Relaxed structures: Ti2CN

Films of Ti2CN with (11-20) faces were cut to different thicknesses. Each has the bulk's composition, and bare surfaces. Indices refer to the conventional cell of the ordered crystal (R-3m). On the cubic axes of the simpler crystal in which C and N aren't told apart, (11-20) is of the type {110}. The in-plane lattice was held at the bulk's, and all atoms relaxed.

The (11-20) surface of Ti2CN (R-3m), 4.5 Å film, relaxed in LDA (Quantum ESPRESSO):
24
Lattice="9.8958 0 0 -0.8993 5.0881 0 0 0 15.9853" pbc="T T F"
C 8.519 0.584 6.462
C 0.477 4.504 6.462
Ti 2.284 1.362 6.629
N 5.812 1.865 6.55
Ti -0.45 2.544 6.588
N 3.185 3.223 6.55
Ti 6.712 3.726 6.629
Ti 4.948 0 6.667
Ti 0 0 7.993
N 3.601 0.669 7.993
Ti 7.212 1.21 7.993
C 0.907 1.942 7.993
Ti 4.498 2.544 7.993
C 8.09 3.146 7.993
Ti 1.784 3.878 7.993
N 5.395 4.419 7.993
Ti 4.948 0 9.318
Ti 2.284 1.362 9.356
N 5.812 1.865 9.435
Ti -0.45 2.544 9.397
N 3.185 3.223 9.435
Ti 6.712 3.726 9.356
C 8.519 0.584 9.524
C 0.477 4.504 9.524

The (11-20) surface of Ti2CN (R-3m), 6.0 Å film, relaxed in LDA (Quantum ESPRESSO):
32
Lattice="9.8958 0 0 -0.8993 5.0881 0 0 0 17.478" pbc="T T F"
C 8.49 0.6 6.502
C 0.507 4.488 6.502
N 5.786 1.871 6.573
Ti -0.45 2.544 6.619
N 3.21 3.217 6.573
Ti 4.948 0 6.697
Ti 2.293 1.305 6.677
Ti 6.704 3.783 6.677
Ti 0 0 7.893
Ti 7.194 1.242 7.891
C 0.908 1.923 7.932
Ti 4.498 2.544 7.925
C 8.089 3.165 7.932
Ti 1.803 3.846 7.891
N 3.603 0.656 7.971
N 5.394 4.432 7.971
C 8.539 0.621 9.545
N 5.843 1.888 9.507
N 3.153 3.2 9.507
C 0.458 4.467 9.545
Ti 4.948 0 9.553
Ti 2.253 1.302 9.587
Ti -0.45 2.544 9.585
Ti 6.744 3.786 9.587
Ti 7.154 1.239 10.801
Ti 4.498 2.544 10.781
Ti 1.843 3.849 10.801
Ti 0 0 10.859
N 3.66 0.673 10.905
N 5.336 4.415 10.905
C 0.957 1.944 10.976
C 8.04 3.144 10.976

The (11-20) surface of Ti2CN (R-3m), 7.5 Å film, relaxed in LDA (Quantum ESPRESSO):
40
Lattice="9.8958 0 0 -0.8993 5.0881 0 0 0 18.9706" pbc="T T F"
C 8.478 0.594 6.469
C 0.519 4.494 6.469
N 5.777 1.867 6.595
Ti -0.45 2.544 6.596
N 3.22 3.221 6.595
Ti 4.948 0 6.714
Ti 2.278 1.3 6.656
Ti 6.718 3.788 6.656
Ti 7.225 1.241 7.949
C 0.907 1.921 7.936
Ti 4.498 2.544 7.931
C 8.089 3.167 7.936
Ti 1.771 3.847 7.949
Ti 0 0 7.95
N 3.605 0.652 7.98
N 5.392 4.436 7.98
Ti 4.948 0 9.485
C 8.541 0.622 9.485
Ti 2.258 1.3 9.485
N 5.834 1.89 9.485
Ti -0.45 2.544 9.485
N 3.163 3.198 9.485
Ti 6.738 3.788 9.485
C 0.455 4.467 9.485
Ti 0 0 11.02
N 3.605 0.652 10.991
Ti 7.225 1.241 11.022
C 0.907 1.921 11.035
Ti 4.498 2.544 11.039
C 8.089 3.167 11.035
Ti 1.771 3.847 11.022
N 5.392 4.436 10.991
Ti 4.948 0 12.257
Ti 2.278 1.3 12.314
Ti 6.718 3.788 12.314
N 5.777 1.867 12.376
Ti -0.45 2.544 12.375
N 3.22 3.221 12.376
C 8.478 0.594 12.502
C 0.519 4.494 12.502
